Relaxed structures: PdAs2

Superlattices of PdAs2 and PtAs2 were built with (001) interfaces. Each has n planes of Pd and then n of Pt, and n was varied. Each stands free: its atoms and lattice relaxed, so the two kinds of layer share one in-plane lattice. The two pure crystals are given unstrained, in the same structure.

PdAs2 (C2/c), relaxed in PBEsol (VASP):
{"group": "C2/c", "cell": {"a": 7.004, "b": 6.201, "c": 6.204, "beta": 120.63}, "sites": [["As", "8f", 0.2017, 0.3866, 0.8356], ["Pd", "4d", 0.25, 0.25, 0.5]]}

PdAs2 (C2/c), relaxed in PBE (CP2K):
{"group": "C2/c", "cell": {"a": 7.24, "b": 6.292, "c": 6.31, "beta": 120.23}, "sites": [["As", "8f", 0.1967, 0.3851, 0.3336], ["Pd", "4c", 0.25, 0.25, 0]]}

PdPtAs4 (P-1), 1 + 1 superlattice, relaxed in PBE (CP2K):
{"group": "P-1", "cell": {"a": 4.812, "b": 4.826, "c": 6.277, "alpha": 67.53, "beta": 67.49, "gamma": 81.16}, "sites": [["As", "2i", 0.1916, 0.4212, 0.332], ["As", "2i", 0.4195, 0.1887, 0.8324], ["Pd", "1c", 0, 0.5, 0], ["Pt", "1f", 0.5, 0, 0.5]]}

PtAs2 (C2/c), relaxed in PBEsol (VASP):
{"group": "C2/c", "cell": {"a": 7.193, "b": 6.175, "c": 6.164, "beta": 120.87}, "sites": [["As", "8f", 0.1964, 0.3856, 0.8323], ["Pt", "4d", 0.25, 0.25, 0.5]]}

PtAs2 (C2/c), relaxed in PBE (CP2K):
{"group": "C2/c", "cell": {"a": 7.398, "b": 6.244, "c": 6.248, "beta": 120.2}, "sites": [["As", "8f", 0.1926, 0.3845, 0.3307], ["Pt", "4c", 0.25, 0.25, 0]]}
